Crystal record: Mo2TcIr (Fm-3m)

The starting structure is that of V2ReRu (Fm-3m), with V replaced by Mo and Re replaced by Tc and Ru replaced by Ir.

How was it computed?
VASP relaxed the cell in PBEsol, with PBE PAW potentials (Mo_sv, Tc_pv, Ir), a 500 eV cutoff, Gaussian smearing of 0.1 eV. A copy was also relaxed with the machine-learned potential SevenNet-0 and PBE (Quantum ESPRESSO).

Computing times, on virtual CPUs of a shared server
Method | k-points | One run
PBEsol (VASP) | 10×10×10 | not given
PBE (Quantum ESPRESSO) | 10×10×10 | 90 s on 1 CPU
r2SCAN (Quantum ESPRESSO) | 10×10×10 | 4.3 min on 2 CPUs
SevenNet-0 | n/a | under 1 s on 1 CPU
One run is the wall time to compute the 4-atom cell from scratch, at fixed geometry with those k-points, plus any analysis of its bands, orbitals and charges, which differs between methods.

A machine-learned potential finds that this structure, once disturbed, distorts and gains at least 284 meV per atom. The density of states is a broadened average over interpolated bands, and can be 20% or more from the value at the Fermi level itself. The Fermi velocity is from interpolated bands, which at times puts it 10 to 20% too low.

Where are the atoms?
data_Mo2TcIr
_symmetry_space_group_name_H-M 'Fm-3m'
_symmetry_Int_Tables_number 225
_cell_length_a 6.194
_cell_length_b 6.194
_cell_length_c 6.194
_cell_angle_alpha 90
_cell_angle_beta 90
_cell_angle_gamma 90
loop_
_atom_site_label
_atom_site_fract_x
_atom_site_fract_y
_atom_site_fract_z
Mo1 0.25 0.25 0.25
Tc1 0 0 0.5
Ir1 0 0 0

What is known of its stability?
At 0 K, PBEsol finds it unstable against strain. In PBEsol it is unstable against its elements.

What does the calculation predict?
Property | PBEsol | SevenNet-0 | PBE
Formation energy (eV/atom) | 0.233 | −0.139 | 0.219
Volume per atom (Å³) | 14.85 | 15.14 | 15.32
Density of states at E_F (states/eV per atom) | 1.97 | n/a | 2.06
Mean Fermi velocity (10⁵ m/s) | 2.8 | n/a | 2.7

It has no band gap in PBEsol, and the states at the Fermi level are mainly Mo d and Ir d.